Crystal record: Pr3Fe3Zn8Ga (Pm-3m)

The starting structure is that of ErOsGa3 (Pm-3m), with Er replaced by Pr, Os replaced by Fe, and the Ga on one of its sites replaced by Zn.

VASP relaxed the atoms and the lattice in PBE, with PBE PAW potentials (Fe_pv, Zn, Ga_d, Pr_3), a 520 eV cutoff, Gaussian smearing of 0.1 eV and 4×4×4 k-points along the computed cell's own vectors. The spins are collinear and spin–orbit coupling is left out, so no moment has an orbital part. An atom's moment is the part within a sphere round it, so the atoms' moments needn't add up to the cell's. In a test, such moments on V to Ni lay typically 0.2 to 0.4 μB from measured ordered moments. In a test, a search of spin orders like the one below ended with antiparallel spins for three in four known antiferromagnets, and with parallel ones for seven in eight ferromagnets.

Computing times, on virtual CPUs of a shared Intel Xeon server
Method | k-points | Work | Runs | Total CPU time
PBE (VASP) | 4×4×4 | 1 cell of 15 atoms, relaxed | 3 | 41 min
A total includes any relaxation, mostly from another method's geometry, and further runs for band edges, spin states, other properties or references, whose cells and meshes can differ.

The 4f electrons of Pr are frozen in the core, as in Pr³⁺, so no computed moment includes theirs. By Hund's rules the free ion has 3.2 μB, from spin and orbit together, and a crystal's field can lower that. The PBE formation energy is against the pure elements, each relaxed by the same method, and has no fitted corrections. In a test on known compounds, such values lay typically 0.05 eV per atom from measured enthalpies, and over 0.18 in one case of ten. It doesn't show whether the crystal is stable against other compounds.

The crystal is cubic (Pm-3m). Its 15-atom cell in fractional coordinates:
a, b, c = 6.554, 6.554, 6.554 Å; α, β, γ = 90°, 90°, 90°
Fe 0 0.5 0.5
Fe 0.5 0 0.5
Fe 0.5 0.5 0
Zn 0.3007 0.3007 0.3007
Zn 0.6993 0.6993 0.6993
Zn 0.6993 0.6993 0.3007
Zn 0.6993 0.3007 0.6993
Zn 0.3007 0.3007 0.6993
Zn 0.3007 0.6993 0.3007
Zn 0.3007 0.6993 0.6993
Zn 0.6993 0.3007 0.3007
Ga 0 0 0
Pr 0.5 0 0
Pr 0 0.5 0
Pr 0 0 0.5

Spin moments in μB, without the 4f electrons of Pr, in the same order of atoms:
PBE: 2.50 2.50 2.50 −0.04 −0.04 −0.04 −0.04 −0.04 −0.04 −0.04 −0.04 0.07 −0.09 −0.09 −0.09

Property | Method and value
Net spin moment of the 15-atom cell, without the 4f electrons of Pr | PBE gives 6.63 μB
Formation energy | PBE gives −0.120 eV/atom
Volume | PBE gives 18.77 Å³ per atom

In PBE the state given has parallel spins, and no gap or one of under 0.1 eV. Its spins started with sizes of 3 μB on Fe. The crystal was first relaxed from a start with parallel spins, and one other pattern of signs was then tried at that geometry. The first state is the one given. The other had antiparallel spins that don't cancel, with a net moment of 2.40 μB for this cell, and lay 59 meV per atom of Fe above it. An order that wasn't tried may lie lower. The relaxation kept the symmetry of the atoms and their starting spins. Any distortions of under 0.02 Å were then averaged out.